Relaxed structures: BiSbSe2Te

In BiSbSe2Te, every Bi atom was replaced by Sc, Ga or As. Each began in the structure of BiSbSe2Te, and the atoms and the lattice relaxed within its symmetry.

GaSbSe2Te (R3m), relaxed in PBE+D3(BJ) (VASP):
{"group": "R3m", "cell": {"a": 3.977, "c": 27.729}, "sites": [["Ga", "3a", 0, 0, 0.5939], ["Sb", "3a", 0, 0, 0.4025], ["Se", "3a", 0, 0, 0.2175], ["Se", "3a", 0, 0, 0.7924], ["Te", "3a", 0, 0, 0.9936]]}

AsSbSe2Te (R3m), relaxed in PBE+D3(BJ) (VASP):
{"group": "R3m", "cell": {"a": 3.984, "c": 28.059}, "sites": [["As", "3a", 0, 0, 0.5954], ["Sb", "3a", 0, 0, 0.4032], ["Se", "3a", 0, 0, 0.2135], ["Se", "3a", 0, 0, 0.7935], ["Te", "3a", 0, 0, 0.9945]]}
